Relaxed structures: CdHgI4

In CdHgI4, one I atom in 16 (next to 2 Cd) was replaced by S or Te. All runs used one cell of 24 atoms, in which the atoms and the lattice relaxed.

S substituting for I (next to 2 Cd) in CdHgI4 (P-4m2), 1 in 16, spin-polarized, relaxed in PBE+D3(BJ) (GPAW):
24
Lattice="0 8.7516 0 -8.772 0 0 4.386 4.3758 12.1872" pbc="T T T"
I -6.579 8.752 1.68
I -6.579 4.376 1.756
I -2.193 4.376 1.815
I -2.193 8.752 1.758
I -4.409 2.117 4.419
I 0.022 2.117 4.419
I -4.409 6.635 4.419
I 0.022 6.635 4.419
Cd -4.378 4.376 6.061
Cd -0.008 4.376 6.061
Cd -4.65 8.752 6.333
Cd 0.264 8.752 6.333
I -2.193 4.376 7.833
I 2.193 4.376 7.832
I -2.193 8.752 7.787
S 2.193 8.752 7.87
I -4.417 6.627 10.327
I 0.031 6.627 10.327
I -4.417 10.876 10.327
I 0.031 10.876 10.327
Hg -2.193 6.595 12.092
Hg -2.193 10.908 12.092
Hg 2.193 6.58 12.166
Hg 2.193 10.923 12.166

Te substituting for I (next to 2 Cd) in CdHgI4 (P-4m2), 1 in 16, spin-polarized, relaxed in PBE+D3(BJ) (GPAW):
24
Lattice="0 8.7889 0 -8.8804 0 0 4.4402 4.3944 12.2828" pbc="T T T"
I -6.66 8.789 1.715
I -6.66 4.394 1.758
I -2.22 4.394 1.784
I -2.22 8.789 1.772
I -4.449 2.152 4.424
I 0.008 2.152 4.424
I -4.449 6.637 4.424
I 0.008 6.637 4.424
Cd -4.414 4.394 6.095
Cd -0.026 4.394 6.095
Cd -4.582 8.789 6.286
Cd 0.141 8.789 6.286
I 2.22 4.394 7.835
I -2.22 4.394 7.86
I -2.22 8.789 7.856
Te 2.22 8.789 8.115
I -4.458 6.598 10.458
I 0.018 6.598 10.458
I -4.458 10.98 10.458
I 0.018 10.98 10.458
Hg -2.22 6.612 12.221
Hg -2.22 10.965 12.221
Hg 2.22 6.592 12.267
Hg 2.22 10.986 12.267
